Relaxed structures: Sr4Au3Sb

Biaxial strain was applied to Sr4Au3Sb in the (001) plane. Positive strain is tensile. Indices refer to the conventional cell of the ordered crystal (I4/mmm). The atoms and the rest of the lattice relaxed, so that the only stress is the imposed one.

Sr4Au3Sb (I4/mmm), relaxed in r2SCAN:
{"group": "I4/mmm", "cell": {"a": 5.5, "c": 15.429}, "sites": [["Au", "2a", 0, 0, 0], ["Au", "4e", 0, 0, 0.2445], ["Sb", "2b", 0, 0, 0.5], ["Sr", "8g", 0, 0.5, 0.1276]]}

Sr4Au3Sb (I4/mmm), relaxed in r2SCAN+SOC:
{"group": "I4/mmm", "cell": {"a": 5.492, "c": 15.373}, "sites": [["Au", "2a", 0, 0, 0], ["Au", "4e", 0, 0, 0.2447], ["Sb", "2b", 0, 0, 0.5], ["Sr", "8g", 0, 0.5, 0.1279]]}

Sr4Au3Sb (I4/mmm), relaxed in HSE12s+SOC:
{"group": "I4/mmm", "cell": {"a": 5.525, "c": 15.507}, "sites": [["Au", "2a", 0, 0, 0], ["Au", "4e", 0, 0, 0.2441], ["Sb", "2b", 0, 0, 0.5], ["Sr", "8g", 0, 0.5, 0.1269]]}

Sr4Au3Sb (I4/mmm), -2% biaxial strain in the (001) plane, relaxed in r2SCAN:
{"group": "I4/mmm", "cell": {"a": 5.39, "c": 15.669}, "sites": [["Au", "2a", 0, 0, 0], ["Au", "4e", 0, 0, 0.2448], ["Sb", "2b", 0, 0, 0.5], ["Sr", "8g", 0, 0.5, 0.1272]]}

Sr4Au3Sb (I4/mmm), -2% biaxial strain in the (001) plane, relaxed in PBEsol:
{"group": "I4/mmm", "cell": {"a": 5.304, "c": 15.521}, "sites": [["Au", "2a", 0, 0, 0], ["Au", "4e", 0, 0, 0.2467], ["Sb", "2b", 0, 0, 0.5], ["Sr", "8g", 0, 0.5, 0.1275]]}

Sr4Au3Sb (I4/mmm), -2% biaxial strain in the (001) plane, relaxed in r2SCAN+SOC:
{"group": "I4/mmm", "cell": {"a": 5.382, "c": 15.613}, "sites": [["Au", "2a", 0, 0, 0], ["Au", "4e", 0, 0, 0.2449], ["Sb", "2b", 0, 0, 0.5], ["Sr", "8g", 0, 0.5, 0.1276]]}

Sr4Au3Sb (I4/mmm), -2% biaxial strain in the (001) plane, relaxed in HSE06:
{"group": "I4/mmm", "cell": {"a": 5.417, "c": 15.736}, "sites": [["Au", "2a", 0, 0, 0], ["Au", "4e", 0, 0, 0.2443], ["Sb", "2b", 0, 0, 0.5], ["Sr", "8g", 0, 0.5, 0.1265]]}

Sr4Au3Sb (I4/mmm), -2% biaxial strain in the (001) plane, relaxed in HSE12s+SOC:
{"group": "I4/mmm", "cell": {"a": 5.415, "c": 15.702}, "sites": [["Au", "2a", 0, 0, 0], ["Au", "4e", 0, 0, 0.2444], ["Sb", "2b", 0, 0, 0.5], ["Sr", "8g", 0, 0.5, 0.1268]]}

Sr4Au3Sb (I4/mmm), -1% biaxial strain in the (001) plane, relaxed in r2SCAN:
{"group": "I4/mmm", "cell": {"a": 5.445, "c": 15.546}, "sites": [["Au", "2a", 0, 0, 0], ["Au", "4e", 0, 0, 0.2447], ["Sb", "2b", 0, 0, 0.5], ["Sr", "8g", 0, 0.5, 0.1274]]}

Sr4Au3Sb (I4/mmm), -1% biaxial strain in the (001) plane, relaxed in PBEsol:
{"group": "I4/mmm", "cell": {"a": 5.358, "c": 15.383}, "sites": [["Au", "2a", 0, 0, 0], ["Au", "4e", 0, 0, 0.2468], ["Sb", "2b", 0, 0, 0.5], ["Sr", "8g", 0, 0.5, 0.1276]]}

Sr4Au3Sb (I4/mmm), -1% biaxial strain in the (001) plane, relaxed in r2SCAN+SOC:
{"group": "I4/mmm", "cell": {"a": 5.437, "c": 15.489}, "sites": [["Au", "2a", 0, 0, 0], ["Au", "4e", 0, 0, 0.2448], ["Sb", "2b", 0, 0, 0.5], ["Sr", "8g", 0, 0.5, 0.1277]]}

Sr4Au3Sb (I4/mmm), -1% biaxial strain in the (001) plane, relaxed in HSE06:
{"group": "I4/mmm", "cell": {"a": 5.472, "c": 15.638}, "sites": [["Au", "2a", 0, 0, 0], ["Au", "4e", 0, 0, 0.2442], ["Sb", "2b", 0, 0, 0.5], ["Sr", "8g", 0, 0.5, 0.1266]]}

Sr4Au3Sb (I4/mmm), -1% biaxial strain in the (001) plane, relaxed in HSE12s+SOC:
{"group": "I4/mmm", "cell": {"a": 5.47, "c": 15.599}, "sites": [["Au", "2a", 0, 0, 0], ["Au", "4e", 0, 0, 0.2443], ["Sb", "2b", 0, 0, 0.5], ["Sr", "8g", 0, 0.5, 0.1269]]}

Sr4Au3Sb (I4/mmm), +1% biaxial strain in the (001) plane, relaxed in r2SCAN:
{"group": "I4/mmm", "cell": {"a": 5.555, "c": 15.313}, "sites": [["Au", "2a", 0, 0, 0], ["Au", "4e", 0, 0, 0.2443], ["Sb", "2b", 0, 0, 0.5], ["Sr", "8g", 0, 0.5, 0.1277]]}

Sr4Au3Sb (I4/mmm), +1% biaxial strain in the (001) plane, relaxed in PBEsol:
{"group": "I4/mmm", "cell": {"a": 5.467, "c": 15.121}, "sites": [["Au", "2a", 0, 0, 0], ["Au", "4e", 0, 0, 0.2468], ["Sb", "2b", 0, 0, 0.5], ["Sr", "8g", 0, 0.5, 0.1278]]}

Sr4Au3Sb (I4/mmm), +1% biaxial strain in the (001) plane, relaxed in r2SCAN+SOC:
{"group": "I4/mmm", "cell": {"a": 5.547, "c": 15.266}, "sites": [["Au", "2a", 0, 0, 0], ["Au", "4e", 0, 0, 0.2445], ["Sb", "2b", 0, 0, 0.5], ["Sr", "8g", 0, 0.5, 0.128]]}

Sr4Au3Sb (I4/mmm), +1% biaxial strain in the (001) plane, relaxed in HSE06:
{"group": "I4/mmm", "cell": {"a": 5.583, "c": 15.462}, "sites": [["Au", "2a", 0, 0, 0], ["Au", "4e", 0, 0, 0.2438], ["Sb", "2b", 0, 0, 0.5], ["Sr", "8g", 0, 0.5, 0.1266]]}

Sr4Au3Sb (I4/mmm), +1% biaxial strain in the (001) plane, relaxed in HSE12s+SOC:
{"group": "I4/mmm", "cell": {"a": 5.58, "c": 15.416}, "sites": [["Au", "2a", 0, 0, 0], ["Au", "4e", 0, 0, 0.2439], ["Sb", "2b", 0, 0, 0.5], ["Sr", "8g", 0, 0.5, 0.127]]}

Sr4Au3Sb (I4/mmm), +2% biaxial strain in the (001) plane, relaxed in r2SCAN:
{"group": "I4/mmm", "cell": {"a": 5.61, "c": 15.205}, "sites": [["Au", "2a", 0, 0, 0], ["Au", "4e", 0, 0, 0.2441], ["Sb", "2b", 0, 0, 0.5], ["Sr", "8g", 0, 0.5, 0.1278]]}

Sr4Au3Sb (I4/mmm), +2% biaxial strain in the (001) plane, relaxed in PBEsol:
{"group": "I4/mmm", "cell": {"a": 5.521, "c": 14.99}, "sites": [["Au", "2a", 0, 0, 0], ["Au", "4e", 0, 0, 0.2468], ["Sb", "2b", 0, 0, 0.5], ["Sr", "8g", 0, 0.5, 0.1278]]}

Sr4Au3Sb (I4/mmm), +2% biaxial strain in the (001) plane, relaxed in r2SCAN+SOC:
{"group": "I4/mmm", "cell": {"a": 5.601, "c": 15.168}, "sites": [["Au", "2a", 0, 0, 0], ["Au", "4e", 0, 0, 0.2443], ["Sb", "2b", 0, 0, 0.5], ["Sr", "8g", 0, 0.5, 0.128]]}

Sr4Au3Sb (I4/mmm), +2% biaxial strain in the (001) plane, relaxed in HSE06:
{"group": "I4/mmm", "cell": {"a": 5.638, "c": 15.357}, "sites": [["Au", "2a", 0, 0, 0], ["Au", "4e", 0, 0, 0.2438], ["Sb", "2b", 0, 0, 0.5], ["Sr", "8g", 0, 0.5, 0.1267]]}

Sr4Au3Sb (I4/mmm), +2% biaxial strain in the (001) plane, relaxed in HSE12s+SOC:
{"group": "I4/mmm", "cell": {"a": 5.636, "c": 15.327}, "sites": [["Au", "2a", 0, 0, 0], ["Au", "4e", 0, 0, 0.2438], ["Sb", "2b", 0, 0, 0.5], ["Sr", "8g", 0, 0.5, 0.127]]}

Sr4Au3Sb (I4/mmm), +2% biaxial strain in the (001) plane, other dimensions held, relaxed in r2SCAN:
{"group": "I4/mmm", "cell": {"a": 5.61, "c": 15.429}, "sites": [["Au", "2a", 0, 0, 0], ["Au", "4e", 0, 0, 0.2435], ["Sb", "2b", 0, 0, 0.5], ["Sr", "8g", 0, 0.5, 0.1276]]}

Sr4Au3Sb (I4/mmm), +2% biaxial strain in the (001) plane, other dimensions held, relaxed in PBEsol:
{"group": "I4/mmm", "cell": {"a": 5.521, "c": 15.252}, "sites": [["Au", "2a", 0, 0, 0], ["Au", "4e", 0, 0, 0.2463], ["Sb", "2b", 0, 0, 0.5], ["Sr", "8g", 0, 0.5, 0.1277]]}

Sr4Au3Sb (I4/mmm), +2% biaxial strain in the (001) plane, other dimensions held, relaxed in r2SCAN+SOC:
{"group": "I4/mmm", "cell": {"a": 5.601, "c": 15.373}, "sites": [["Au", "2a", 0, 0, 0], ["Au", "4e", 0, 0, 0.2437], ["Sb", "2b", 0, 0, 0.5], ["Sr", "8g", 0, 0.5, 0.1279]]}

Sr4Au3Sb (I4/mmm), +2% biaxial strain in the (001) plane, other dimensions held, relaxed in HSE06:
{"group": "I4/mmm", "cell": {"a": 5.638, "c": 15.55}, "sites": [["Au", "2a", 0, 0, 0], ["Au", "4e", 0, 0, 0.243], ["Sb", "2b", 0, 0, 0.5], ["Sr", "8g", 0, 0.5, 0.1265]]}

Sr4Au3Sb (I4/mmm), +2% biaxial strain in the (001) plane, other dimensions held, relaxed in HSE12s+SOC:
{"group": "I4/mmm", "cell": {"a": 5.636, "c": 15.506}, "sites": [["Au", "2a", 0, 0, 0], ["Au", "4e", 0, 0, 0.2431], ["Sb", "2b", 0, 0, 0.5], ["Sr", "8g", 0, 0.5, 0.1269]]}
